Relaxed structures: Hf3WAl8

One point defect at a time was put into Hf3WAl8: Hf-on-Al antisite (site 1 of 4); Hf vacancy (next to 12 Al, 1 Hf and 3 W); Hf vacancy (next to 12 Al and 4 Hf). The perfect cell has 36 atoms. Its lattice was held, and the atoms relaxed.

Hf3WAl8 (Cm), relaxed in r2SCAN:
{"group": "Cm", "cell": {"a": 8.968, "b": 5.178, "c": 8.987, "beta": 109.43}, "sites": [["Al", "2a", 0.0636, 0.5, 0.1915], ["Al", "2a", 0.0649, 0, 0.6965], ["Al", "2a", 0.3146, 0, 0.9438], ["Al", "2a", 0.3152, 0.5, 0.4456], ["Al", "4b", 0.314, 0.2496, 0.1915], ["Al", "4b", 0.3158, 0.2509, 0.6965], ["Hf", "2a", 0, 0, 0.0003], ["Hf", "2a", 0.0053, 0.5, 0.5162], ["Hf", "2a", 0.1276, 0, 0.3824], ["W", "2a", 0.1264, 0.5, 0.8789]]}

Hf3WAl8 (Cm), relaxed in PBEsol:
{"group": "Cm", "cell": {"a": 8.943, "b": 5.163, "c": 8.964, "beta": 109.42}, "sites": [["Al", "2a", 0.0637, 0.5, 0.1914], ["Al", "2a", 0.0649, 0, 0.6966], ["Al", "2a", 0.3146, 0, 0.9437], ["Al", "2a", 0.3152, 0.5, 0.4456], ["Al", "4b", 0.3139, 0.2498, 0.1915], ["Al", "4b", 0.3158, 0.2509, 0.6965], ["Hf", "2a", 0.0001, 0, 0.0003], ["Hf", "2a", 0.0053, 0.5, 0.5162], ["Hf", "2a", 0.1276, 0, 0.3825], ["W", "2a", 0.1263, 0.5, 0.879]]}

A neutral Hf-on-Al antisite (site 1 of 4) in Hf3WAl8 (Cm), 36-atom cell, relaxed in r2SCAN:
36
Lattice="0 8.9682 0 7.7667 4.4841 0 -2.5889 -1.4947 -8.4752" pbc="T T T"
Al 2.585 4.483 -7.999
Al -0.002 8.966 -7.999
Hf 5.178 8.968 -7.989
W -0.034 5.959 -7.438
W 5.177 6.021 -7.443
W 2.625 10.441 -7.443
Al -1.301 -0.741 -5.894
Al 0.005 1.494 -5.894
Al 1.297 3.728 -5.894
Al 3.885 3.741 -5.894
Al 2.586 5.98 -5.893
Al 1.294 8.218 -5.893
Al -1.294 3.734 -5.833
Al 3.884 8.221 -5.833
Al 5.176 10.465 -5.833
Hf 2.586 1.496 -4.366
Hf 0.003 5.981 -4.403
Hf 5.178 5.975 -4.366
Al 0.009 2.987 -3.769
Al 5.18 2.998 -3.769
Al 2.579 7.468 -3.769
Hf 0.001 0.02 -3.265
Hf 2.606 4.475 -3.265
Hf 5.164 8.96 -3.209
Al 0.003 4.488 -1.685
Al 1.288 6.723 -1.684
Al 6.477 11.211 -1.685
Al 1.297 2.238 -1.635
Al 3.883 2.243 -1.634
Al 5.175 4.489 -1.635
Al 3.886 6.729 -1.636
Al 6.473 6.725 -1.634
Al 2.593 8.969 -1.636
Hf 2.581 4.485 -0.018
Hf -0.003 8.961 -0.018
Hf 5.183 8.971 -0.011

A neutral Hf-on-Al antisite (site 1 of 4) in Hf3WAl8 (Cm), 36-atom cell, relaxed in PBEsol:
36
Lattice="0 8.9428 0 7.7447 4.4714 0 -2.5816 -1.4905 -8.4534" pbc="T T T"
Al 2.577 4.471 -7.978
Al -0.002 8.939 -7.978
Hf 5.162 8.942 -7.971
W -0.038 5.94 -7.415
W 5.163 6.011 -7.424
W 2.624 10.408 -7.424
Al -1.298 -0.739 -5.88
Al 0.005 1.49 -5.881
Al 1.293 3.717 -5.88
Al 3.874 3.731 -5.881
Al 2.578 5.963 -5.879
Al 1.29 8.194 -5.879
Al -1.29 3.723 -5.822
Al 3.872 8.198 -5.822
Al 5.161 10.435 -5.822
Hf 2.578 1.492 -4.354
Hf 0.003 5.963 -4.392
Hf 5.163 5.958 -4.354
Al 0.009 2.977 -3.759
Al 5.164 2.991 -3.759
Al 2.573 7.447 -3.759
Hf 0.001 0.02 -3.257
Hf 2.599 4.462 -3.257
Hf 5.149 8.935 -3.201
Al 0.002 4.474 -1.681
Al 1.287 6.705 -1.678
Al 6.457 11.179 -1.681
Al 1.292 2.231 -1.629
Al 3.872 2.238 -1.628
Al 5.159 4.475 -1.629
Al 3.876 6.711 -1.632
Al 6.456 6.705 -1.628
Al 2.587 8.943 -1.632
Hf 2.568 4.476 -0.015
Hf -0.003 8.929 -0.015
Hf 5.174 8.949 -0.009

A neutral Hf vacancy (next to 12 Al, 1 Hf and 3 W) in Hf3WAl8 (Cm), 36-atom cell, relaxed in r2SCAN:
35
Lattice="0 8.9682 0 7.7667 4.4841 0 -2.5889 -1.4947 -8.4752" pbc="T T T"
Al 2.588 4.506 -7.999
Al 0.018 8.957 -7.999
Al 5.157 8.956 -8.004
W 2.582 1.682 -7.417
W -0.156 5.888 -7.403
W 5.337 5.88 -7.417
Al 0.016 1.491 -5.911
Al -1.306 3.73 -5.906
Al 1.294 3.744 -5.908
Al 3.888 3.752 -5.911
Al 2.583 5.99 -5.926
Al -1.288 8.217 -5.908
Al 1.301 8.211 -5.926
Al 3.873 8.215 -5.926
Al 5.166 10.456 -5.906
Hf 2.595 1.5 -4.375
Hf -0.017 5.969 -4.378
Hf 5.185 5.981 -4.375
Al -0.005 2.989 -3.773
Al 2.594 7.476 -3.778
Al 5.175 11.953 -3.773
Hf 5.165 8.961 -3.297
Hf 2.589 4.499 -3.226
Hf 0.013 8.961 -3.226
Al 1.293 2.245 -1.613
Al -0.009 4.485 -1.634
Al 5.18 4.482 -1.613
Al 1.299 6.729 -1.609
Al 3.889 6.738 -1.621
Al 6.47 6.736 -1.624
Al 2.602 8.967 -1.621
Al 3.891 11.204 -1.624
Al 6.468 11.202 -1.634
Hf 0.001 0.001 -0.001
Hf 2.59 4.485 -0.001

A neutral Hf vacancy (next to 12 Al, 1 Hf and 3 W) in Hf3WAl8 (Cm), 36-atom cell, relaxed in PBEsol:
35
Lattice="0 8.9428 0 7.7447 4.4714 0 -2.5816 -1.4905 -8.4534" pbc="T T T"
Al 2.58 4.496 -7.978
Al 0.021 8.93 -7.978
Al 5.14 8.93 -7.983
W 2.576 1.678 -7.399
W -0.157 5.871 -7.384
W 5.323 5.863 -7.399
Al 0.016 1.487 -5.896
Al -1.303 3.718 -5.892
Al 1.289 3.734 -5.893
Al 3.878 3.742 -5.896
Al 2.576 5.973 -5.912
Al -1.285 8.192 -5.893
Al 1.298 8.187 -5.912
Al 3.861 8.191 -5.913
Al 5.15 10.427 -5.892
Hf 2.587 1.496 -4.363
Hf -0.017 5.952 -4.366
Hf 5.171 5.964 -4.363
Al -0.004 2.981 -3.763
Al 2.586 7.455 -3.768
Al 5.161 11.92 -3.763
Hf 5.149 8.935 -3.291
Hf 2.582 4.487 -3.217
Hf 0.014 8.935 -3.217
Al 1.29 2.239 -1.609
Al -0.01 4.472 -1.628
Al 5.166 4.469 -1.609
Al 1.295 6.71 -1.604
Al 3.878 6.72 -1.616
Al 6.453 6.718 -1.618
Al 2.596 8.941 -1.616
Al 3.881 11.172 -1.618
Al 6.449 11.17 -1.628
Hf 0.001 0.001 -0.001
Hf 2.583 4.472 -0.001

A neutral Hf vacancy (next to 12 Al and 4 Hf) in Hf3WAl8 (Cm), 36-atom cell, relaxed in r2SCAN:
35
Lattice="0 8.9682 0 7.7667 4.4841 0 -2.5889 -1.4947 -8.4752" pbc="T T T"
Al 2.589 4.492 -7.996
Al 0.007 8.964 -7.996
Al 5.174 8.966 -8.01
W 0 5.979 -7.423
W 5.139 6.03 -7.426
W 2.614 10.403 -7.426
Al -1.31 -0.724 -5.906
Al 0.024 1.498 -5.907
Al -1.274 3.729 -5.94
Al 1.307 3.712 -5.906
Al 3.898 3.755 -5.907
Al 2.568 5.986 -5.911
Al 1.29 8.199 -5.911
Al 3.863 8.209 -5.942
Al 5.181 10.485 -5.94
Hf -0.019 5.968 -4.386
Hf 5.177 6.003 -4.368
Hf 2.61 10.45 -4.368
Al 0.028 2.972 -3.779
Al 5.177 3.022 -3.779
Al 2.563 7.458 -3.78
Hf -0.001 0.002 -3.237
Hf 2.59 4.482 -3.237
Al 1.302 2.239 -1.608
Al 3.885 2.251 -1.606
Al 0.008 4.48 -1.619
Al 5.178 4.492 -1.608
Al 1.284 6.72 -1.625
Al 3.87 6.719 -1.604
Al 6.481 6.723 -1.606
Al 2.576 8.961 -1.604
Al 6.473 11.219 -1.619
Hf 2.589 4.486 -0.014
Hf 0.001 8.967 -0.014
Hf 5.181 8.97 -0.013

A neutral Hf vacancy (next to 12 Al and 4 Hf) in Hf3WAl8 (Cm), 36-atom cell, relaxed in PBEsol:
35
Lattice="0 8.9428 0 7.7447 4.4714 0 -2.5816 -1.4905 -8.4534" pbc="T T T"
Al 2.582 4.48 -7.976
Al 0.007 8.939 -7.976
Al 5.159 8.94 -7.989
W -0.001 5.961 -7.404
W 5.124 6.015 -7.407
W 2.607 10.373 -7.407
Al -1.306 -0.722 -5.892
Al 0.023 1.494 -5.893
Al -1.271 3.719 -5.922
Al 1.303 3.701 -5.892
Al 3.887 3.744 -5.893
Al 2.561 5.969 -5.895
Al 1.287 8.176 -5.895
Al 3.854 8.187 -5.922
Al 5.167 10.454 -5.922
Hf -0.014 5.954 -4.375
Hf 5.163 5.981 -4.358
Hf 2.598 10.424 -4.358
Al 0.024 2.966 -3.769
Al 5.163 3.009 -3.769
Al 2.56 7.44 -3.769
Hf -0.002 0.002 -3.228
Hf 2.582 4.469 -3.228
Al 1.296 2.233 -1.603
Al 3.874 2.243 -1.605
Al 0.005 4.468 -1.618
Al 5.164 4.477 -1.603
Al 1.282 6.702 -1.62
Al 3.861 6.702 -1.603
Al 6.461 6.705 -1.605
Al 2.571 8.936 -1.603
Al 6.454 11.184 -1.618
Hf 2.58 4.474 -0.015
Hf 0.001 8.94 -0.015
Hf 5.168 8.945 -0.006
